Relaxed structures: SnGe3S2Se2

Biaxial strain was applied to SnGe3S2Se2 in the (001) plane. Positive strain is tensile. Indices refer to the conventional cell of the ordered crystal (Pm). The atoms and the rest of the lattice relaxed, so that the only stress is the imposed one.

SnGe3S2Se2 (Pm), +0.8% biaxial strain in the (001) plane, relaxed in rVV10:
{"group": "Pm", "cell": {"a": 4.499, "b": 3.952, "c": 11.157, "beta": 90.38}, "sites": [["Ge", "1a", 0.1112, 0, 0.1357], ["Ge", "1a", 0.3877, 0, 0.6252], ["Ge", "1b", 0.6584, 0.5, 0.3798], ["S", "1a", 0.0068, 0, 0.3498], ["S", "1a", 0.4717, 0, 0.8427], ["Se", "1b", 0.4975, 0.5, 0.1483], ["Se", "1b", 0.9994, 0.5, 0.6346], ["Sn", "1b", 0.8673, 0.5, 0.8838]]}

SnGe3S2Se2 (Pm), +1.6% biaxial strain in the (001) plane, relaxed in rVV10:
{"group": "Pm", "cell": {"a": 4.534, "b": 3.983, "c": 11.112, "beta": 90.39}, "sites": [["Ge", "1a", 0.1131, 0, 0.1353], ["Ge", "1a", 0.3861, 0, 0.625], ["Ge", "1b", 0.6608, 0.5, 0.3802], ["S", "1a", 0.0045, 0, 0.3496], ["S", "1a", 0.4739, 0, 0.8429], ["Se", "1b", 0.0024, 0.5, 0.6346], ["Se", "1b", 0.4949, 0.5, 0.1484], ["Sn", "1b", 0.8643, 0.5, 0.8841]]}

SnGe3S2Se2 (Pm), +2.4% biaxial strain in the (001) plane, relaxed in rVV10:
{"group": "Pm", "cell": {"a": 4.57, "b": 4.014, "c": 11.06, "beta": 90.35}, "sites": [["Ge", "1a", 0.1141, 0, 0.1347], ["Ge", "1a", 0.386, 0, 0.6247], ["Ge", "1b", 0.6617, 0.5, 0.3805], ["S", "1a", 0.0007, 0, 0.3493], ["S", "1a", 0.4771, 0, 0.8431], ["Se", "1b", 0.0069, 0.5, 0.6346], ["Se", "1b", 0.4912, 0.5, 0.1488], ["Sn", "1b", 0.8623, 0.5, 0.8843]]}

SnGe3S2Se2 (Pm), +2.4% biaxial strain in the (001) plane, other dimensions held, relaxed in rVV10:
{"group": "Pm", "cell": {"a": 4.57, "b": 4.014, "c": 11.211, "beta": 90.51}, "sites": [["Ge", "1a", 0.1145, 0, 0.1367], ["Ge", "1a", 0.3844, 0, 0.6267], ["Ge", "1b", 0.6616, 0.5, 0.3779], ["S", "1a", 0.0024, 0, 0.3489], ["S", "1a", 0.4765, 0, 0.8426], ["Se", "1b", 0.0042, 0.5, 0.6357], ["Se", "1b", 0.4933, 0.5, 0.1493], ["Sn", "1b", 0.8631, 0.5, 0.8822]]}
